Crystal record: Ca12BiP2Sb3O3 (Fmm2)

Ca12BiP2Sb3O3 was built from Ca4AsSbO (I4mm; itself made from Ca4As2O by substitution) by replacing As by Bi, then replacing 66.7% of the Bi by P in an ordered pattern.

How was it computed?
We optimised the atoms and lattice with plane-wave PBEsol in Quantum ESPRESSO, keeping the symmetry. For comparison we relaxed it with the machine-learned potential SevenNet-0+D3(BJ).

Computing times, on virtual CPUs of a shared server
Method | k-points | One run
PBEsol (Quantum ESPRESSO) | 3×3×3 | 9 min on 8 CPUs
r2SCAN (VASP) | 3×3×3 | not given
SevenNet-0+D3(BJ) | n/a | 1.2 s on 1 CPU
One run is the wall time to compute the 21-atom cell from scratch, at fixed geometry with those k-points, plus any analysis of its bands, orbitals and charges, which differs between methods.

Spin-orbit coupling is left out of the properties listed below, though the crystal holds Bi. The formation energy's elemental references include orthorhombic P.

What does the calculation predict?
Property | PBEsol | SevenNet-0+D3(BJ)
Band gap (eV) | 0.95 | n/a
Formation energy (eV/atom) | −1.676 | −1.706
Volume per atom (Å³) | 23.83 | 23.92

In PBEsol the gap is indirect; the valence edge is mainly Sb p and Bi p; the conduction edge is mainly Ca d. r2SCAN in the program VASP disagrees on the band gap, giving 1.35 eV.

What is known of its stability?
At 0 K, SevenNet-0+D3(BJ) finds a vibration that is very soft or unstable. Its PBEsol energy of mixing from Ca4BiSbO and Ca4PSbO in the I4mm structure is +5 meV/atom.

Where are the atoms?
{"space_group": "Fmm2 (No. 42)", "abc_angstrom": [6.468, 19.363, 15.986], "angles": [90, 90, 90], "sites": [["O", "8c", 0, 0.3325, 0.1489], ["O", "4a", 0, 0, 0.1606], ["Ca", "4a", 0, 0, 0.003], ["Ca", "8c", 0, 0.3266, 0.0043], ["Ca", "8c", 0, 0.3351, 0.3558], ["Ca", "4a", 0, 0, 0.3272], ["Ca", "8b", 0.25, 0.25, 0.1636], ["Ca", "16e", 0.2482, 0.0859, 0.1624], ["P", "8c", 0, 0.1674, 0.0365], ["Bi", "4a", 0, 0, 0.5211], ["Sb", "4a", 0, 0, 0.8046], ["Sb", "8c", 0, 0.1688, 0.3077]]}